Relaxed structures: Sr2TiO4

In Sr2TiO4, one Ti atom in 5 was replaced by Mn, Mo or Sn. All runs used one cell of 35 atoms, in which the atoms and the lattice relaxed.

Sr2TiO4 (I4/mmm), relaxed in r2SCAN+rVV10:
{"group": "I4/mmm", "cell": {"a": 3.876, "c": 12.552}, "sites": [["O", "4c", 0, 0.5, 0], ["O", "4e", 0, 0, 0.1582], ["Sr", "4e", 0, 0, 0.3546], ["Ti", "2a", 0, 0, 0]]}

Mn substituting for Ti in Sr2TiO4 (I4/mmm), 1 in 5, spin-polarized, relaxed in r2SCAN:
{"group": "I4/m", "cell": {"a": 8.643, "c": 12.573}, "sites": [["Mn", "2a", 0, 0, 0], ["O", "4c", 0, 0.5, 0], ["O", "4e", 0, 0, 0.1551], ["O", "8h", 0.0983, 0.8046, 0], ["O", "8h", 0.0984, 0.7992, 0.5], ["O", "16i", 0.1017, 0.2993, 0.3422], ["Sr", "4e", 0, 0, 0.3538], ["Sr", "16i", 0.099, 0.2979, 0.1449], ["Ti", "8h", 0.1017, 0.3004, 0.5]]}

Mn substituting for Ti in Sr2TiO4 (I4/mmm), 1 in 5, spin-polarized, relaxed in PBEsol:
{"group": "I4/m", "cell": {"a": 8.6, "c": 12.48}, "sites": [["Mn", "2a", 0, 0, 0], ["O", "4c", 0, 0.5, 0], ["O", "4e", 0, 0, 0.1556], ["O", "8h", 0.0983, 0.8048, 0], ["O", "8h", 0.0983, 0.7991, 0.5], ["O", "16i", 0.1019, 0.2993, 0.3414], ["Sr", "4e", 0, 0, 0.3539], ["Sr", "16i", 0.099, 0.298, 0.1448], ["Ti", "8h", 0.1022, 0.3004, 0.5]]}

Mn substituting for Ti in Sr2TiO4 (I4/mmm), 1 in 5, spin-polarized, relaxed in r2SCAN+rVV10:
{"group": "I4/m", "cell": {"a": 8.614, "c": 12.537}, "sites": [["Mn", "2a", 0, 0, 0], ["O", "4c", 0, 0.5, 0], ["O", "4e", 0, 0, 0.1553], ["O", "8h", 0.0983, 0.8046, 0], ["O", "8h", 0.0984, 0.7992, 0.5], ["O", "16i", 0.1016, 0.2993, 0.3418], ["Sr", "4e", 0, 0, 0.3536], ["Sr", "16i", 0.099, 0.2981, 0.145], ["Ti", "8h", 0.1019, 0.3004, 0.5]]}

Mo substituting for Ti in Sr2TiO4 (I4/mmm), 1 in 5, spin-polarized, relaxed in r2SCAN:
{"group": "I4/m", "cell": {"a": 8.743, "c": 12.57}, "sites": [["Mo", "2a", 0, 0, 0], ["O", "4c", 0, 0.5, 0], ["O", "4e", 0, 0, 0.159], ["O", "8h", 0.0995, 0.8006, 0.5], ["O", "8h", 0.1022, 0.7971, 0], ["O", "16i", 0.0989, 0.3001, 0.3414], ["Sr", "4e", 0, 0, 0.3561], ["Sr", "16i", 0.1018, 0.3036, 0.1451], ["Ti", "8h", 0.0992, 0.2997, 0.5]]}

Mo substituting for Ti in Sr2TiO4 (I4/mmm), 1 in 5, spin-polarized, relaxed in PBEsol:
{"group": "I4/m", "cell": {"a": 8.699, "c": 12.475}, "sites": [["Mo", "2a", 0, 0, 0], ["O", "4c", 0, 0.5, 0], ["O", "4e", 0, 0, 0.1593], ["O", "8h", 0.0995, 0.8005, 0.5], ["O", "8h", 0.1016, 0.7983, 0], ["O", "16i", 0.0994, 0.3003, 0.3405], ["Sr", "4e", 0, 0, 0.3563], ["Sr", "16i", 0.102, 0.3041, 0.145], ["Ti", "8h", 0.0993, 0.2998, 0.5]]}

Mo substituting for Ti in Sr2TiO4 (I4/mmm), 1 in 5, spin-polarized, relaxed in r2SCAN+rVV10:
{"group": "I4/m", "cell": {"a": 8.715, "c": 12.535}, "sites": [["Mo", "2a", 0, 0, 0], ["O", "4c", 0, 0.5, 0], ["O", "4e", 0, 0, 0.1593], ["O", "8h", 0.0995, 0.8007, 0.5], ["O", "8h", 0.1022, 0.797, 0], ["O", "16i", 0.099, 0.3001, 0.341], ["Sr", "4e", 0, 0, 0.356], ["Sr", "16i", 0.1018, 0.3036, 0.1452], ["Ti", "8h", 0.0992, 0.2997, 0.5]]}

Sn substituting for Ti in Sr2TiO4 (I4/mmm), 1 in 5, relaxed in r2SCAN:
{"group": "I4/m", "cell": {"a": 8.768, "c": 12.598}, "sites": [["O", "4c", 0, 0.5, 0], ["O", "4e", 0, 0, 0.1631], ["O", "8h", 0.1003, 0.8013, 0.5], ["O", "8h", 0.104, 0.7939, 0], ["O", "16i", 0.0959, 0.3001, 0.342], ["Sn", "2a", 0, 0, 0], ["Sr", "4e", 0, 0, 0.3554], ["Sr", "16i", 0.1014, 0.3033, 0.1458], ["Ti", "8h", 0.0973, 0.2993, 0.5]]}

Sn substituting for Ti in Sr2TiO4 (I4/mmm), 1 in 5, relaxed in PBEsol:
{"group": "I4/m", "cell": {"a": 8.737, "c": 12.502}, "sites": [["O", "4c", 0, 0.5, 0], ["O", "4e", 0, 0, 0.1644], ["O", "8h", 0.1003, 0.8015, 0.5], ["O", "8h", 0.1046, 0.7934, 0], ["O", "16i", 0.095, 0.3001, 0.3412], ["Sn", "2a", 0, 0, 0], ["Sr", "4e", 0, 0, 0.3557], ["Sr", "16i", 0.1013, 0.3036, 0.1457], ["Ti", "8h", 0.0968, 0.2992, 0.5]]}

Sn substituting for Ti in Sr2TiO4 (I4/mmm), 1 in 5, relaxed in r2SCAN+rVV10:
{"group": "I4/m", "cell": {"a": 8.738, "c": 12.565}, "sites": [["O", "4c", 0, 0.5, 0], ["O", "4e", 0, 0, 0.1634], ["O", "8h", 0.1003, 0.8013, 0.5], ["O", "8h", 0.1039, 0.7939, 0], ["O", "16i", 0.0961, 0.3, 0.3417], ["Sn", "2a", 0, 0, 0], ["Sr", "4e", 0, 0, 0.3554], ["Sr", "16i", 0.1014, 0.3031, 0.1459], ["Ti", "8h", 0.0972, 0.2994, 0.5]]}
